Relaxed structures: In2Ga5P3Sb4

The amount of Ge in In2Ga5P3Sb4 was varied, by putting it in place of one Sb atom (site 1 of 4) in cells of 42 and 14 atoms. In each cell the atoms and the lattice relaxed.

In2Ga5P3Sb4 (R3m), relaxed in PBEsol (our DFT code):
{"group": "R3m", "cell": {"a": 4.21, "c": 72.119}, "sites": [["Ga", "3a", 0, 0, 0.0006], ["Ga", "3a", 0, 0, 0.1413], ["Ga", "3a", 0, 0, 0.4251], ["Ga", "3a", 0, 0, 0.7089], ["Ga", "3a", 0, 0, 0.8576], ["In", "3a", 0, 0, 0.2898], ["In", "3a", 0, 0, 0.5764], ["P", "3a", 0, 0, 0.2545], ["P", "3a", 0, 0, 0.6763], ["P", "3a", 0, 0, 0.9678], ["Sb", "3a", 0, 0, 0.1048], ["Sb", "3a", 0, 0, 0.3887], ["Sb", "3a", 0, 0, 0.5372], ["Sb", "3a", 0, 0, 0.821]]}

In2Ga5P3Sb4 (R3m), relaxed in GAM (VASP):
{"group": "R3m", "cell": {"a": 4.315, "c": 73.997}, "sites": [["Ga", "3a", 0, 0, 0.0001], ["Ga", "3a", 0, 0, 0.1413], ["Ga", "3a", 0, 0, 0.4248], ["Ga", "3a", 0, 0, 0.7084], ["Ga", "3a", 0, 0, 0.8579], ["In", "3a", 0, 0, 0.2899], ["In", "3a", 0, 0, 0.5772], ["P", "3a", 0, 0, 0.255], ["P", "3a", 0, 0, 0.6761], ["P", "3a", 0, 0, 0.9677], ["Sb", "3a", 0, 0, 0.1046], ["Sb", "3a", 0, 0, 0.3882], ["Sb", "3a", 0, 0, 0.5377], ["Sb", "3a", 0, 0, 0.8211]]}

In2Ga5P3Sb4 (R3m), relaxed in r2SCAN+SOC (our DFT code):
{"group": "R3m", "cell": {"a": 4.226, "c": 72.387}, "sites": [["Ga", "3a", 0, 0, 0.0006], ["Ga", "3a", 0, 0, 0.1413], ["Ga", "3a", 0, 0, 0.4251], ["Ga", "3a", 0, 0, 0.709], ["Ga", "3a", 0, 0, 0.8575], ["In", "3a", 0, 0, 0.2899], ["In", "3a", 0, 0, 0.5763], ["P", "3a", 0, 0, 0.2545], ["P", "3a", 0, 0, 0.6764], ["P", "3a", 0, 0, 0.9679], ["Sb", "3a", 0, 0, 0.1048], ["Sb", "3a", 0, 0, 0.3887], ["Sb", "3a", 0, 0, 0.5371], ["Sb", "3a", 0, 0, 0.821]]}

In2Ga5P3Sb4 (R3m), relaxed in HSE06 (our DFT code):
{"group": "R3m", "cell": {"a": 4.229, "c": 72.4}, "sites": [["Ga", "3a", 0, 0, 0.0003], ["Ga", "3a", 0, 0, 0.1415], ["Ga", "3a", 0, 0, 0.4254], ["Ga", "3a", 0, 0, 0.7094], ["Ga", "3a", 0, 0, 0.8575], ["In", "3a", 0, 0, 0.2896], ["In", "3a", 0, 0, 0.5761], ["P", "3a", 0, 0, 0.2543], ["P", "3a", 0, 0, 0.6766], ["P", "3a", 0, 0, 0.9676], ["Sb", "3a", 0, 0, 0.1049], ["Sb", "3a", 0, 0, 0.3889], ["Sb", "3a", 0, 0, 0.5371], ["Sb", "3a", 0, 0, 0.8209]]}

In2Ga5P3Sb4 (R3m), relaxed in LDA (CP2K):
{"group": "R3m", "cell": {"a": 4.178, "c": 71.538}, "sites": [["Ga", "3a", 0, 0, 0.0006], ["Ga", "3a", 0, 0, 0.1414], ["Ga", "3a", 0, 0, 0.4252], ["Ga", "3a", 0, 0, 0.7091], ["Ga", "3a", 0, 0, 0.8575], ["In", "3a", 0, 0, 0.2898], ["In", "3a", 0, 0, 0.5762], ["P", "3a", 0, 0, 0.2544], ["P", "3a", 0, 0, 0.6764], ["P", "3a", 0, 0, 0.9678], ["Sb", "3a", 0, 0, 0.1049], ["Sb", "3a", 0, 0, 0.3888], ["Sb", "3a", 0, 0, 0.5371], ["Sb", "3a", 0, 0, 0.821]]}

Ge substituting for Sb (site 1 of 4) in In2Ga5P3Sb4 (R3m), 8.33% Ge, relaxed in r2SCAN (our DFT code):
42
Lattice="-6.2931 3.6333 0.0018 0 7.2665 0.0035 0 2.4105 -24.1596" pbc="T T T"
P 0 2.417 -21.86
P -2.1 6.047 -21.858
P -4.193 9.68 -21.856
In -2.097 3.626 -21.028
In -4.196 7.259 -21.027
In 0 7.259 -21.033
P -2.097 3.626 -18.459
P -4.196 7.259 -18.457
P 0 7.258 -18.462
In -4.196 4.836 -17.62
In 0 4.837 -17.616
In -2.097 8.469 -17.618
Sb -4.196 4.836 -14.779
Sb 0 4.836 -14.773
Sb -2.098 8.469 -14.777
Ga 0 2.411 -13.809
Ga -2.1 6.047 -13.807
Ga -4.193 9.681 -13.805
Sb 0 2.409 -11.174
Sb -2.102 6.05 -11.172
Sb -4.191 9.683 -11.17
Ga -2.091 3.628 -10.184
Ga 0 7.25 -10.182
Ga -4.202 7.261 -10.182
Sb -2.066 3.647 -7.561
Sb 0 7.225 -7.559
Sb -4.227 7.28 -7.559
Ga -4.195 4.837 -6.622
Ga -2.098 8.471 -6.62
Ga 0 4.837 -6.437
Sb -4.196 4.845 -3.998
Ge 0 4.846 -3.999
Sb -2.097 8.478 -3.996
Ga 0 2.564 -3.125
Ga -1.971 5.977 -3.122
Ga -4.322 9.61 -3.121
P 0 2.433 -0.753
P -2.094 6.058 -0.752
P -4.199 9.692 -0.75
Ga -2.095 3.64 -0.071
Ga -4.198 7.273 -0.069
Ga 0 7.267 -0.07

Ge substituting for Sb (site 1 of 4) in In2Ga5P3Sb4 (R3m), 8.33% Ge, relaxed in PBEsol (our DFT code):
42
Lattice="-6.2675 3.6188 0.0021 0 7.2377 0.0042 0 2.3986 -24.0651" pbc="T T T"
P 0 2.406 -21.772
P -2.092 6.021 -21.769
P -4.176 9.64 -21.767
In 0 7.228 -20.95
In -2.089 3.61 -20.946
In -4.179 7.228 -20.944
P -2.088 3.61 -18.389
P -4.179 7.228 -18.387
P 0 7.227 -18.391
In -4.179 4.815 -17.558
In 0 4.816 -17.553
In -2.088 8.434 -17.556
Sb -4.179 4.815 -14.733
Sb 0 4.815 -14.727
Sb -2.089 8.434 -14.731
Ga 0 2.4 -13.762
Ga -2.092 6.022 -13.759
Ga -4.176 9.641 -13.757
Sb 0 2.398 -11.137
Sb -2.094 6.024 -11.135
Sb -4.173 9.643 -11.132
Ga -2.082 3.612 -10.144
Ga -4.185 7.231 -10.142
Ga 0 7.22 -10.143
Sb -2.055 3.632 -7.53
Sb 0 7.193 -7.528
Sb -4.212 7.251 -7.528
Ga -4.178 4.817 -6.592
Ga -2.089 8.436 -6.59
Ga 0 4.816 -6.407
Sb -4.179 4.825 -3.975
Ge 0 4.827 -3.975
Sb -2.089 8.444 -3.973
Ga 0 2.551 -3.103
Ga -1.966 5.954 -3.1
Ga -4.302 9.573 -3.098
P 0 2.422 -0.736
P -2.087 6.036 -0.735
P -4.181 9.655 -0.732
Ga -2.086 3.626 -0.072
Ga -4.181 7.245 -0.07
Ga 0 7.239 -0.071

Ge substituting for Sb (site 1 of 4) in In2Ga5P3Sb4 (R3m), 8.33% Ge, relaxed in GAM (VASP):
42
Lattice="-6.4393 3.714 0.0019 0 7.428 0.0037 0 2.4637 -24.6956" pbc="T T T"
P 0 2.471 -22.315
P -2.148 6.183 -22.313
P -4.292 9.897 -22.311
In -2.147 3.707 -21.499
In -4.293 7.421 -21.497
In 0 7.421 -21.499
P -2.146 3.706 -18.905
P -4.293 7.42 -18.904
P 0 7.42 -18.905
In -4.293 4.943 -18.087
In 0 4.944 -18.085
In -2.146 8.657 -18.085
Sb -4.293 4.944 -15.162
Sb 0 4.945 -15.159
Sb -2.146 8.658 -15.16
Ga 0 2.466 -14.169
Ga -2.148 6.182 -14.167
Ga -4.292 9.896 -14.165
Sb 0 2.467 -11.451
Sb -2.149 6.185 -11.449
Sb -4.29 9.899 -11.447
Ga -2.142 3.708 -10.436
Ga -4.297 7.422 -10.434
Ga 0 7.414 -10.434
Sb -2.118 3.729 -7.73
Sb -4.321 7.443 -7.728
Sb 0 7.394 -7.727
Ga -4.293 4.945 -6.751
Ga -2.147 8.659 -6.749
Ga 0 4.942 -6.581
Sb -4.295 4.955 -4.052
Ge 0 4.96 -4.05
Sb -2.145 8.669 -4.05
Ga 0 2.587 -3.103
Ga -2.033 6.1 -3.1
Ga -4.406 9.814 -3.098
P 0 2.491 -0.712
P -2.143 6.194 -0.711
P -4.296 9.908 -0.709
Ga -2.141 3.722 -0.018
Ga -4.298 7.436 -0.016
Ga 0 7.423 -0.017

Ge substituting for Sb (site 1 of 4) in In2Ga5P3Sb4 (R3m), 8.33% Ge, relaxed in r2SCAN+SOC (our DFT code):
42
Lattice="-6.2957 3.6353 0.0008 0 7.2705 0.0016 0 2.4182 -24.1295" pbc="T T T"
P 0 2.422 -21.83
P -2.101 6.054 -21.829
P -4.195 9.689 -21.828
In -2.098 3.632 -21
In -4.197 7.267 -21
In 0 7.267 -21.006
P -2.098 3.632 -18.433
P -4.198 7.267 -18.432
P 0 7.266 -18.436
In -4.198 4.843 -17.596
In 0 4.844 -17.592
In -2.098 8.478 -17.595
Sb -4.197 4.843 -14.757
Sb 0 4.843 -14.751
Sb -2.098 8.478 -14.756
Ga 0 2.417 -13.792
Ga -2.101 6.056 -13.791
Ga -4.195 9.691 -13.79
Sb 0 2.415 -11.155
Sb -2.103 6.057 -11.154
Sb -4.193 9.693 -11.154
Ga -2.092 3.635 -10.179
Ga -4.203 7.27 -10.179
Ga 0 7.259 -10.179
Sb -2.067 3.651 -7.552
Sb 0 7.232 -7.551
Sb -4.228 7.286 -7.551
Ga -4.197 4.844 -6.619
Ga -2.099 8.479 -6.618
Ga 0 4.844 -6.436
Sb -4.197 4.847 -3.997
Ge 0 4.848 -4
Sb -2.098 8.482 -3.996
Ga 0 2.568 -3.125
Ga -1.972 5.983 -3.124
Ga -4.324 9.618 -3.123
P 0 2.431 -0.754
P -2.095 6.059 -0.753
P -4.201 9.694 -0.752
Ga -2.096 3.639 -0.072
Ga -4.2 7.275 -0.071
Ga 0 7.269 -0.071

Ge substituting for Sb (site 1 of 4) in In2Ga5P3Sb4 (R3m), 8.33% Ge, relaxed in HSE06 (our DFT code):
42
Lattice="-6.3021 3.6388 -0.0002 0 7.2776 -0.0003 0 2.427 -24.177" pbc="T T T"
P 0 2.43 -21.855
P -2.103 6.065 -21.855
P -4.199 9.704 -21.855
In -2.1 3.641 -21.027
In -4.202 7.28 -21.027
In 0 7.279 -21.032
P -2.1 3.64 -18.463
P -4.202 7.279 -18.464
P 0 7.278 -18.467
In -4.202 4.853 -17.627
In 0 4.854 -17.624
In -2.1 8.492 -17.627
Sb -4.202 4.852 -14.794
Sb 0 4.852 -14.789
Sb -2.101 8.491 -14.794
Ga 0 2.424 -13.831
Ga -2.103 6.066 -13.831
Ga -4.2 9.705 -13.831
Sb 0 2.421 -11.188
Sb -2.105 6.067 -11.189
Sb -4.197 9.706 -11.189
Ga -2.095 3.642 -10.217
Ga -4.207 7.281 -10.217
Ga 0 7.271 -10.217
Sb -2.071 3.656 -7.582
Sb 0 7.243 -7.582
Sb -4.231 7.295 -7.582
Ga -4.201 4.852 -6.645
Ga -2.101 8.491 -6.645
Ga 0 4.852 -6.472
Sb -4.201 4.852 -4.017
Ge 0 4.852 -4.027
Sb -2.101 8.491 -4.017
Ga 0 2.569 -3.117
Ga -1.977 5.993 -3.117
Ga -4.325 9.632 -3.117
P 0 2.43 -0.744
P -2.097 6.063 -0.744
P -4.205 9.702 -0.744
Ga -2.097 3.641 -0.056
Ga -4.205 7.28 -0.056
Ga 0 7.274 -0.056

Ge substituting for Sb (site 1 of 4) in In2Ga5P3Sb4 (R3m), 8.33% Ge, relaxed in LDA (CP2K):
42
Lattice="-6.219 3.5927 0.0022 0 7.1854 0.0045 0 2.3803 -23.8615" pbc="T T T"
P 0 2.388 -21.59
P -2.076 5.977 -21.587
P -4.144 9.569 -21.585
In -2.073 3.583 -20.766
In -4.146 7.176 -20.763
In 0 7.175 -20.771
P -2.072 3.583 -18.227
P -4.147 7.176 -18.225
P 0 7.175 -18.23
In -4.147 4.78 -17.4
In 0 4.782 -17.395
In -2.072 8.373 -17.397
Sb -4.146 4.78 -14.6
Sb 0 4.78 -14.593
Sb -2.073 8.372 -14.598
Ga 0 2.383 -13.642
Ga -2.076 5.979 -13.64
Ga -4.144 9.571 -13.638
Sb 0 2.379 -11.038
Sb -2.078 5.98 -11.036
Sb -4.141 9.573 -11.033
Ga -2.066 3.586 -10.059
Ga -4.153 7.179 -10.057
Ga 0 7.166 -10.058
Sb -2.04 3.604 -7.465
Sb 0 7.14 -7.463
Sb -4.179 7.197 -7.463
Ga -4.146 4.782 -6.54
Ga -2.073 8.374 -6.537
Ga 0 4.782 -6.356
Sb -4.146 4.789 -3.945
Ge 0 4.79 -3.946
Sb -2.073 8.382 -3.943
Ga 0 2.536 -3.089
Ga -1.948 5.912 -3.086
Ga -4.271 9.505 -3.083
P 0 2.404 -0.737
P -2.07 5.991 -0.735
P -4.149 9.583 -0.733
Ga -2.071 3.598 -0.077
Ga -4.148 7.191 -0.075
Ga 0 7.187 -0.075

Ge substituting for Sb (site 1 of 4) in In2Ga5P3Sb4 (R3m), 25% Ge, relaxed in r2SCAN (our DFT code):
14
Lattice="-2.0791 3.6158 0.0004 -4.1555 0.0017 -0.0008 2.0817 1.2093 24.0974" pbc="T T T"
P -2.078 3.614 2.256
In -2.077 1.207 3.097
P -2.077 1.206 5.668
In -4.155 2.416 6.524
Sb -4.155 2.412 9.365
Ga -2.077 3.623 10.344
Sb -2.078 3.615 12.979
Ga -2.075 1.214 13.983
Sb -2.078 1.202 16.599
Ga 0.002 2.419 17.672
Ge 0.003 2.408 20.1
Ga -2.076 3.634 20.907
P -2.074 3.614 23.286
Ga -2.073 1.207 23.974

Ge substituting for Sb (site 1 of 4) in In2Ga5P3Sb4 (R3m), 25% Ge, relaxed in PBEsol (our DFT code):
14
Lattice="-2.0766 3.5999 -0.0014 -4.1327 0.0119 -0.0015 2.0714 1.1875 24.0694" pbc="T T T"
P -2.081 3.593 2.251
In -2.069 1.201 3.09
P -2.07 1.2 5.65
In -4.135 2.408 6.5
Sb -4.136 2.406 9.327
Ga -2.062 3.607 10.324
Sb -2.077 3.595 12.946
Ga -2.058 1.208 13.971
Sb -2.071 1.198 16.576
Ga 0.009 2.404 17.679
Ge -0.005 2.386 20.105
Ga -2.057 3.609 20.89
P -2.078 3.584 23.265
Ga -4.144 4.792 23.944

Ge substituting for Sb (site 1 of 4) in In2Ga5P3Sb4 (R3m), 25% Ge, relaxed in GAM (VASP):
14
Lattice="-2.1248 3.694 0.0029 -4.2488 0.0005 -0.0001 2.1246 1.2501 24.6789" pbc="T T T"
P -2.123 3.696 2.37
In -2.122 1.236 3.188
P -2.123 1.235 5.774
In -4.248 2.468 6.609
Sb -4.25 2.467 9.523
Ga -2.126 3.702 10.526
Sb -2.125 3.7 13.24
Ga -2.124 1.245 14.27
Sb -2.126 1.236 16.968
Ga -0.001 2.479 18.076
Ge 0 2.481 20.602
Ga -2.124 3.717 21.543
P -2.125 3.714 23.94
Ga -2.125 1.25 24.652

Ge substituting for Sb (site 1 of 4) in In2Ga5P3Sb4 (R3m), 25% Ge, relaxed in r2SCAN+SOC (our DFT code):
14
Lattice="-2.0813 3.607 -0.0007 -4.1576 0.0029 0.0002 2.0767 1.195 24.1216" pbc="T T T"
P -2.082 3.604 2.256
In -2.079 1.202 3.097
P -2.079 1.201 5.67
In -4.158 2.406 6.523
Sb -4.16 2.405 9.367
Ga -2.081 3.607 10.356
Sb -2.083 3.604 12.989
Ga -2.079 1.204 13.998
Sb -2.084 1.198 16.616
Ga -0.001 2.404 17.7
Ge -0.005 2.394 20.127
Ga -2.077 3.61 20.931
P -2.085 3.596 23.31
Ga -2.082 1.194 23.999

Ge substituting for Sb (site 1 of 4) in In2Ga5P3Sb4 (R3m), 25% Ge, relaxed in LDA (CP2K):
14
Lattice="-2.0541 3.5739 -0.0009 -4.1044 0.0022 -0.0004 2.0541 1.1851 23.8119" pbc="T T T"
P -2.054 3.565 2.224
In -2.052 1.189 3.061
P -2.054 1.186 5.601
In -4.106 2.383 6.449
Sb -4.109 2.381 9.249
Ga -2.055 3.579 10.22
Sb -2.055 3.571 12.825
Ga -2.051 1.2 13.822
Sb -2.051 1.187 16.41
Ga 0.004 2.392 17.476
Ge 0.004 2.372 19.874
Ga -2.049 3.586 20.643
P -2.05 3.556 23.001
Ga -4.102 4.752 23.678
